CsNaTa2O6 (Fm-3m)

CsNaTa2O6 was modelled from KNaTa2O6 (Fm-3m; itself made from KTaO3 by substitution) by replacing K by Cs.

The geometry is from HSE06 (VASP, 520 eV cutoff) under symmetry constraints. Values from r2SCAN (VASP) and the machine-learned potential MACE-MPA-0+D3(BJ) follow a separate relaxation.

Computing times, on virtual CPUs of a shared AMD EPYC server
Method | k-points | One run
HSE06 (VASP) | 4×4×4 | not given
r2SCAN (VASP) | 5×5×5 | not given
SCAN (GPAW) | 5×5×5 | 4 min on 2 CPUs
MGGAC (VASP) | 5×5×5 | not given
r2SCANh (VASP) | 3×3×3 | not given
MACE-MPA-0+D3(BJ) | n/a | 1.1 s on 1 CPU
One run is the wall time to compute the 10-atom cell from scratch, at fixed geometry with those k-points, plus any analysis of its bands, orbitals and charges, which differs between methods. Semilocal runs correct the energies, forces and stresses of HSE06 (VASP) for a coarse k-mesh, and a single run's time leaves them out.

A machine-learned potential finds that this structure, once disturbed, distorts and gains at least 62 meV per atom.

The crystal is cubic (Fm-3m). Its primitive cell in extended XYZ format, in Å:
10
Lattice="0 4.0258 4.0258 4.0258 0 4.0258 4.0258 4.0258 0" pbc="T T T"
O 2.013 4.026 2.013
O 2.013 2.013 4.026
O 4.026 2.013 2.013
O 2.013 0 2.013
O 2.013 2.013 0
O 0 2.013 2.013
Na 4.026 4.026 4.026
Cs 0 0 0
Ta 2.013 2.013 2.013
Ta 6.039 6.039 6.039

Ta has 6 O at 2.01 Å.

Property | HSE06 | r2SCAN | MACE-MPA-0+D3(BJ)
Band gap (eV) | 3.43 | 2.50 | n/a
Formation energy (eV/atom) | −2.570 | −2.743 | −2.700
Volume per atom (Å³) | 13.05 | 13.18 | 13.29
Bulk modulus (GPa) | n/a | n/a | 182
Harmonic-mean electron mass (m_e) | n/a | 0.424 | n/a
Shear modulus (GPa) | n/a | n/a | 113

In HSE06 the gap is direct; the valence edge is mainly O p; the conduction edge is mainly Ta d.

At 0 K, PBEsol in the program VASP finds it unstable, with imaginary vibration at the zone centre (down to 106i cm⁻¹).